Relaxed structures: Co2MnGa

In Co2MnGa, one Co atom in 16 was replaced by Ti, V or Cr. All runs used one cell of 32 atoms, in which the atoms and the lattice relaxed.

Ti substituting for Co in Co2MnGa (Fm-3m), 1 in 16, spin-polarized, relaxed in r2SCAN:
{"group": "F-43m", "cell": {"a": 11.45}, "sites": [["Co", "4b", 0, 0, 0.5], ["Co", "4c", 0.25, 0.25, 0.25], ["Co", "4d", 0.25, 0.25, 0.75], ["Co", "24f", 0, 0, 0.2461], ["Co", "24g", 0.0008, 0.25, 0.25], ["Ga", "16e", 0.1238, 0.1238, 0.3762], ["Ga", "16e", 0.1308, 0.1308, 0.8692], ["Mn", "16e", 0.1242, 0.1242, 0.6242], ["Mn", "16e", 0.1293, 0.1293, 0.1293], ["Ti", "4a", 0, 0, 0]]}

Ti substituting for Co in Co2MnGa (Fm-3m), 1 in 16, spin-polarized, relaxed in PBEsol:
{"group": "F-43m", "cell": {"a": 11.341}, "sites": [["Co", "4b", 0, 0, 0.5], ["Co", "4c", 0.25, 0.25, 0.25], ["Co", "4d", 0.25, 0.25, 0.75], ["Co", "24f", 0, 0, 0.247], ["Co", "24g", 0.0008, 0.25, 0.25], ["Ga", "16e", 0.1241, 0.1241, 0.3759], ["Ga", "16e", 0.1302, 0.1302, 0.8698], ["Mn", "16e", 0.1242, 0.1242, 0.6242], ["Mn", "16e", 0.1279, 0.1279, 0.1279], ["Ti", "4a", 0, 0, 0]]}

V substituting for Co in Co2MnGa (Fm-3m), 1 in 16, spin-polarized, relaxed in r2SCAN (doubtful):
{"group": "F-43m", "cell": {"a": 11.415}, "sites": [["Co", "4b", 0, 0, 0.5], ["Co", "4c", 0.25, 0.25, 0.25], ["Co", "4d", 0.25, 0.25, 0.75], ["Co", "24f", 0, 0, 0.2492], ["Co", "24g", 0.0003, 0.25, 0.25], ["Ga", "16e", 0.1251, 0.1251, 0.3749], ["Ga", "16e", 0.1292, 0.1292, 0.8708], ["Mn", "16e", 0.1242, 0.1242, 0.6242], ["Mn", "16e", 0.1263, 0.1263, 0.1263], ["V", "4a", 0, 0, 0]]}

V substituting for Co in Co2MnGa (Fm-3m), 1 in 16, spin-polarized, relaxed in PBEsol (doubtful):
{"group": "F-43m", "cell": {"a": 11.299}, "sites": [["Co", "4b", 0, 0, 0.5], ["Co", "4c", 0.25, 0.25, 0.25], ["Co", "4d", 0.25, 0.25, 0.75], ["Co", "24f", 0, 0, 0.2502], ["Co", "24g", 0.0006, 0.25, 0.25], ["Ga", "16e", 0.1254, 0.1254, 0.3746], ["Ga", "16e", 0.1285, 0.1285, 0.8715], ["Mn", "16e", 0.1239, 0.1239, 0.1239], ["Mn", "16e", 0.1244, 0.1244, 0.6244], ["V", "4a", 0, 0, 0]]}

Cr substituting for Co in Co2MnGa (Fm-3m), 1 in 16, spin-polarized, relaxed in r2SCAN (doubtful):
{"group": "F-43m", "cell": {"a": 11.409}, "sites": [["Co", "4b", 0, 0, 0.5], ["Co", "4c", 0.25, 0.25, 0.25], ["Co", "4d", 0.25, 0.25, 0.75], ["Co", "24f", 0, 0, 0.2493], ["Co", "24g", 0.0003, 0.25, 0.25], ["Cr", "4a", 0, 0, 0], ["Ga", "16e", 0.1248, 0.1248, 0.3752], ["Ga", "16e", 0.129, 0.129, 0.871], ["Mn", "16e", 0.1245, 0.1245, 0.6245], ["Mn", "16e", 0.1266, 0.1266, 0.1266]]}

Cr substituting for Co in Co2MnGa (Fm-3m), 1 in 16, spin-polarized, relaxed in PBEsol (doubtful):
{"group": "F-43m", "cell": {"a": 11.289}, "sites": [["Co", "4b", 0, 0, 0.5], ["Co", "4c", 0.25, 0.25, 0.25], ["Co", "4d", 0.25, 0.25, 0.75], ["Co", "24f", 0, 0, 0.2499], ["Co", "24g", 0.0007, 0.25, 0.25], ["Cr", "4a", 0, 0, 0], ["Ga", "16e", 0.1252, 0.1252, 0.3748], ["Ga", "16e", 0.128, 0.128, 0.872], ["Mn", "16e", 0.1239, 0.1239, 0.1239], ["Mn", "16e", 0.1245, 0.1245, 0.6245]]}
